Relaxed structures: BaCaPb4

Biaxial strain was applied to BaCaPb4 in the (010) plane. Positive strain is tensile. Indices refer to the conventional cell of the ordered crystal (Pnma). The atoms and the rest of the lattice relaxed, so that the only stress is the imposed one.

BaCaPb4 (Pnma), +1.5% biaxial strain in the (010) plane, relaxed in r2SCAN:
{"group": "Pnma", "cell": {"a": 9.661, "b": 7.173, "c": 11.974}, "sites": [["Ba", "4c", 0.02, 0.75, 0.1384], ["Ca", "4c", 0.1586, 0.75, 0.5975], ["Pb", "4c", 0.0065, 0.25, 0.1693], ["Pb", "4c", 0.1188, 0.25, 0.5797], ["Pb", "8d", 0.1868, 0.0213, 0.3616]]}

BaCaPb4 (Pnma), +1.5% biaxial strain in the (010) plane, relaxed in PBEsol:
{"group": "Pnma", "cell": {"a": 9.562, "b": 7.025, "c": 11.799}, "sites": [["Ba", "4c", 0.0244, 0.75, 0.1337], ["Ca", "4c", 0.1575, 0.75, 0.5981], ["Pb", "4c", 0.0093, 0.25, 0.169], ["Pb", "4c", 0.1143, 0.25, 0.5844], ["Pb", "8d", 0.1916, 0.0168, 0.3606]]}

BaCaPb4 (Pnma), +1.5% biaxial strain in the (010) plane, relaxed in HSE06:
{"group": "Pnma", "cell": {"a": 9.66, "b": 7.167, "c": 12.006}, "sites": [["Ba", "4c", 0.0186, 0.75, 0.1377], ["Ca", "4c", 0.1627, 0.75, 0.5977], ["Pb", "4c", 0.001, 0.25, 0.1689], ["Pb", "4c", 0.1195, 0.25, 0.5795], ["Pb", "8d", 0.1832, 0.021, 0.3606]]}

BaCaPb4 (Pnma), +3% biaxial strain in the (010) plane, relaxed in r2SCAN:
{"group": "Pnma", "cell": {"a": 9.804, "b": 7.092, "c": 12.151}, "sites": [["Ba", "4c", 0.019, 0.75, 0.136], ["Ca", "4c", 0.1583, 0.75, 0.5989], ["Pb", "4c", 0.0085, 0.25, 0.1724], ["Pb", "4c", 0.1185, 0.25, 0.5797], ["Pb", "8d", 0.1836, 0.0188, 0.362]]}

BaCaPb4 (Pnma), +3% biaxial strain in the (010) plane, relaxed in PBEsol:
{"group": "Pnma", "cell": {"a": 9.703, "b": 6.95, "c": 11.974}, "sites": [["Ba", "4c", 0.025, 0.75, 0.131], ["Ca", "4c", 0.1577, 0.75, 0.5993], ["Pb", "4c", 0.0104, 0.25, 0.172], ["Pb", "4c", 0.1131, 0.25, 0.5839], ["Pb", "8d", 0.1899, 0.0147, 0.3608]]}

BaCaPb4 (Pnma), +3% biaxial strain in the (010) plane, relaxed in HSE06:
{"group": "Pnma", "cell": {"a": 9.803, "b": 7.088, "c": 12.183}, "sites": [["Ba", "4c", 0.0184, 0.75, 0.1346], ["Ca", "4c", 0.1629, 0.75, 0.5991], ["Pb", "4c", 0.0034, 0.25, 0.1723], ["Pb", "4c", 0.1181, 0.25, 0.5799], ["Pb", "8d", 0.1803, 0.0188, 0.3612]]}

BaCaPb4 (Pnma), +4.5% biaxial strain in the (010) plane, relaxed in r2SCAN:
{"group": "Pnma", "cell": {"a": 9.947, "b": 7.003, "c": 12.328}, "sites": [["Ba", "4c", 0.0178, 0.75, 0.1321], ["Ca", "4c", 0.1573, 0.75, 0.601], ["Pb", "4c", 0.0144, 0.25, 0.1764], ["Pb", "4c", 0.1163, 0.25, 0.5816], ["Pb", "8d", 0.1789, 0.0148, 0.3634]]}

BaCaPb4 (Pnma), +4.5% biaxial strain in the (010) plane, relaxed in PBEsol:
{"group": "Pnma", "cell": {"a": 9.844, "b": 6.872, "c": 12.148}, "sites": [["Ba", "4c", 0.0257, 0.75, 0.1275], ["Ca", "4c", 0.1574, 0.75, 0.6008], ["Pb", "4c", 0.0132, 0.25, 0.1756], ["Pb", "4c", 0.1112, 0.25, 0.5839], ["Pb", "8d", 0.1881, 0.0119, 0.3613]]}

BaCaPb4 (Pnma), +4.5% biaxial strain in the (010) plane, relaxed in HSE06:
{"group": "Pnma", "cell": {"a": 9.946, "b": 7.002, "c": 12.361}, "sites": [["Ba", "4c", 0.0189, 0.75, 0.1303], ["Ca", "4c", 0.1619, 0.75, 0.6013], ["Pb", "4c", 0.0096, 0.25, 0.1768], ["Pb", "4c", 0.1147, 0.25, 0.5819], ["Pb", "8d", 0.1772, 0.0153, 0.3628]]}

BaCaPb4 (Pnma), +4.5% biaxial strain in the (010) plane, other dimensions held, relaxed in r2SCAN:
{"group": "Pnma", "cell": {"a": 9.947, "b": 7.253, "c": 12.328}, "sites": [["Ba", "4c", 0.0183, 0.75, 0.1387], ["Ca", "4c", 0.1587, 0.75, 0.5985], ["Pb", "4c", 0.0076, 0.25, 0.1732], ["Pb", "4c", 0.1186, 0.25, 0.578], ["Pb", "8d", 0.1804, 0.0232, 0.3627]]}

BaCaPb4 (Pnma), +4.5% biaxial strain in the (010) plane, other dimensions held, relaxed in PBEsol:
{"group": "Pnma", "cell": {"a": 9.844, "b": 7.097, "c": 12.148}, "sites": [["Ba", "4c", 0.0219, 0.75, 0.1337], ["Ca", "4c", 0.1599, 0.75, 0.5991], ["Pb", "4c", 0.0068, 0.25, 0.1723], ["Pb", "4c", 0.1143, 0.25, 0.5817], ["Pb", "8d", 0.1844, 0.0185, 0.3612]]}

BaCaPb4 (Pnma), +4.5% biaxial strain in the (010) plane, other dimensions held, relaxed in HSE06:
{"group": "Pnma", "cell": {"a": 9.946, "b": 7.246, "c": 12.361}, "sites": [["Ba", "4c", 0.0177, 0.75, 0.1368], ["Ca", "4c", 0.164, 0.75, 0.5992], ["Pb", "4c", 0.0023, 0.25, 0.1731], ["Pb", "4c", 0.1174, 0.25, 0.5788], ["Pb", "8d", 0.1763, 0.023, 0.3623]]}
